Monoclinic Be2MgZn2O5 from first principles

Be2MgZn2O5 was derived from Be2Zn3O5 (Imm2; itself made from ZnO by substitution) by replacing 33.3% of the Zn by Mg in an ordered pattern.

Structure relaxed by PBEsol in the program VASP. Also run on that structure: the hybrid HSE06@PBE (GPAW) and LAK (VASP). Relaxed separately: the machine-learned potential MACE-MPA-0+D3(BJ).

Computing times, on virtual CPUs of a shared server
Method | k-points | One run
PBEsol (VASP) | 9×9×9 | not given
LAK (VASP) | 9×9×9 | not given
HSE06@PBE (GPAW) | 5×5×5 | 20 min on 8 CPUs
MACE-MPA-0+D3(BJ) | n/a | under 1 s on 1 CPU
One run is the wall time to compute the 10-atom cell from scratch, at fixed geometry with those k-points, plus any analysis of its bands, orbitals and charges, which differs between methods.

data_Be2MgZn2O5
_symmetry_space_group_name_H-M 'Cm'
_symmetry_Int_Tables_number 8
_cell_length_a 16.062
_cell_length_b 2.984
_cell_length_c 4.138
_cell_angle_alpha 90
_cell_angle_beta 104.93
_cell_angle_gamma 90
loop_
_atom_site_label
_atom_site_fract_x
_atom_site_fract_y
_atom_site_fract_z
Be1 0.7069 0 0.7261
Be2 0.2925 0 0.3066
O1 0.9995 0 0.2014
O2 0.6146 0 0.8177
O3 0.2154 0 0.5109
O4 0.7853 0 0.0766
O5 0.385 0 0.5877
Mg1 0.8869 0 0.888
Zn1 0.5003 0 0.5085
Zn2 0.1137 0 0.1264

Mg has 4 O at 1.94 to 1.98 Å; Be has 4 O at 1.62 to 1.76 Å; Zn has 4 O at 1.94 to 1.97 Å.

Property | Method and value
Band gap (eV) | PBEsol gives 2.27, HSE06@PBE gives 4.17, LAK gives 3.17
Formation energy (eV/atom) | PBEsol gives −2.181, MACE-MPA-0+D3(BJ) gives −2.268
Volume per atom (Å³) | PBEsol gives 9.58, MACE-MPA-0+D3(BJ) gives 9.68
Bulk modulus (GPa) | MACE-MPA-0+D3(BJ) gives 144
Harmonic-mean electron mass (m_e) | PBEsol gives 0.350

In PBEsol the gap is nearly direct; the valence edge is mainly O p; the conduction edge is mainly O s and Zn s.

At 0 K, MACE-MPA-0+D3(BJ) finds no imaginary vibration in a supercell of 80 atoms.